Trigonal K2B2VO6 from first principles

The starting structure is that of K2B2ZrO6 (R-3m), with Zr replaced by V.

VASP relaxed the atoms and the lattice in PBE+U, with PBE PAW potentials (B, O, K_sv, V_pv), a 520 eV cutoff, Gaussian smearing of 0.05 eV, U = 3.25 eV on V d and 6×6×6 k-points along the computed cell's own vectors. r2SCAN was run once at that geometry, with no U, from the same starting spins. The spins are collinear and spin–orbit coupling is left out, so no moment has an orbital part. An atom's moment is the part within a sphere round it, so the atoms' moments needn't add up to the cell's. In a test, such moments on V to Ni lay typically 0.2 to 0.4 μB from measured ordered moments. In a test, a search of spin orders like the one below ended with antiparallel spins for three in four known antiferromagnets, and with parallel ones for seven in eight ferromagnets.

Computing times, on virtual CPUs of a shared Intel Xeon server
Method | k-points | Work | Runs | Total CPU time
PBE+U (VASP) | 6×6×6 | 1 cell of 11 atoms, relaxed | 6 | 1.8 h
r2SCAN (VASP) | 6×6×6 | 1 cell of 11 atoms, fixed geometry | 1 | 12 min
A total includes any relaxation, mostly from another method's geometry, and further runs for band edges, spin states, other properties or references, whose cells and meshes can differ.

The PBE+U formation energy is against the pure elements, each relaxed by the same method but with no U on V. It includes the fitted corrections of Wang et al. (2021) that the Materials Project uses: −0.687 eV for each O and −1.700 eV for each V. In a test on known compounds, such values lay typically 0.05 eV per atom from measured enthalpies, and over 0.18 in one case of ten. It doesn't show whether the crystal is stable against other compounds.

Net spin moment of the 11-atom cell: PBE+U gives 1.00 μB, r2SCAN gives 0.99 μB
Formation energy: PBE+U gives −2.589 eV/atom
Volume: PBE+U gives 12.26 Å³ per atom

In PBE+U the state given has parallel spins, and a gap at the computed k-points. Its spins started with sizes of 3 μB on V. The crystal was first relaxed from a start with parallel spins, and two other patterns of signs were then tried at that geometry. The first state is the one given. The nearest other had antiparallel spins that cancel, and lay within 1 meV per atom of V of it, above or below. So small a difference leaves the true order open. The relaxation kept the symmetry of the atoms and their starting spins. Any distortions of under 0.02 Å were then averaged out.

The crystal is trigonal (R-3m). Its 11-atom cell in JSON:
{"lattice_angstrom": [[-5.169, 0.0, 0.0], [2.5845, -4.4764, 0.0], [2.5845, 1.4921, 5.8271]], "species": ["B", "B", "O", "O", "O", "O", "O", "O", "K", "K", "V"], "fractional": [[0.7916, 0.3958, 0.1874], [0.2084, 0.6042, 0.8126], [0.9529, 0.2443, 0.1972], [0.0471, 0.2914, 0.8028], [0.5114, 0.7557, 0.8028], [0.0471, 0.7557, 0.8028], [0.9529, 0.7086, 0.1972], [0.4886, 0.2443, 0.1972], [0.4183, 0.2091, 0.6274], [0.5817, 0.7909, 0.3726], [0.0, 0.0, 0.0]]}

Spin moments in μB, in the same order of atoms:
PBE+U: 0.01 0.01 −0.02 −0.02 −0.02 −0.02 −0.02 −0.02 0.00 0.00 1.05
r2SCAN: 0.01 0.01 −0.02 −0.02 −0.02 −0.02 −0.02 −0.02 0.00 0.00 1.04